Sc3SbSe2Te4 (R3m)

This crystal was built from Bi3SbSe2Te4 (R3m; itself made from Bi2Te3 by substitution) by replacing Bi by Sc.

Method
The geometry is from r2SCAN+D3(BJ) (our DFT code, 500 eV cutoff) under symmetry constraints. Single-point runs followed with G0W0@HSE06 (VASP).

Computing times, on virtual CPUs of a shared Intel Xeon server
Method | k-points | One run
r2SCAN+D3(BJ) (our DFT code) | 7×7×7 | 2.9 min on 2 CPUs
r2SCAN+rVV10 (VASP) | 7×7×7 | not given
HISS (our DFT code) | 4×4×4 | 86 s on 4 CPUs
HSE06+D3(BJ) (our DFT code) | 4×4×4 | 1.7 min on 4 CPUs
G0W0@HSE06 (VASP) | 3×3×3 | not given
One run is the wall time to compute the 10-atom cell from scratch, at fixed geometry with those k-points, plus any analysis of its bands, orbitals and charges, which differs between methods. Semilocal runs correct the energies, forces and stresses of HSE06+D3(BJ) (our DFT code) for a coarse k-mesh, and a single run's time leaves them out.

The G0W0@HSE06 k-mesh misses a band edge, which was reached by a step of 0.30 eV along the r2SCAN+D3(BJ) bands. Spin-orbit coupling is left out of the properties listed below, though the crystal holds Sb and Te.

Structure
data_Sc3SbSe2Te4
_symmetry_space_group_name_H-M 'R3m'
_symmetry_Int_Tables_number 160
_cell_length_a 4.077
_cell_length_b 4.077
_cell_length_c 59.792
_cell_angle_alpha 90
_cell_angle_beta 90
_cell_angle_gamma 120
loop_
_atom_site_label
_atom_site_fract_x
_atom_site_fract_y
_atom_site_fract_z
Se1 0 0 0.1136
Se2 0 0 0.6109
Sb1 0 0 0.6984
Te1 0 0 0.3941
Te2 0 0 0.9962
Te3 0 0 0.8908
Te4 0 0 0.4993
Sc1 0 0 0.2977
Sc2 0 0 0.1984
Sc3 0 0 0.8006

Properties
Property | Method and value
Band gap (eV) | r2SCAN+D3(BJ) gives 0.36, G0W0@HSE06 gives 1.06
Formation energy (eV/atom) | r2SCAN+D3(BJ) gives −1.238
Volume per atom (Å³) | r2SCAN+D3(BJ) gives 28.69
Harmonic-mean electron mass (m_e) | r2SCAN+D3(BJ) gives 0.809

In r2SCAN+D3(BJ) the gap is indirect; the conduction edge is mainly Sc d. The hybrid HSE06+D3(BJ) in our DFT code disagrees on the harmonic-mean electron mass, giving 0.573 m_e. evGW0@r2SCAN in the program VASP has no result, as it failed a test of convergence.

Stability
At 0 K, r2SCAN+D3(BJ) finds no imaginary vibration at the zone centre.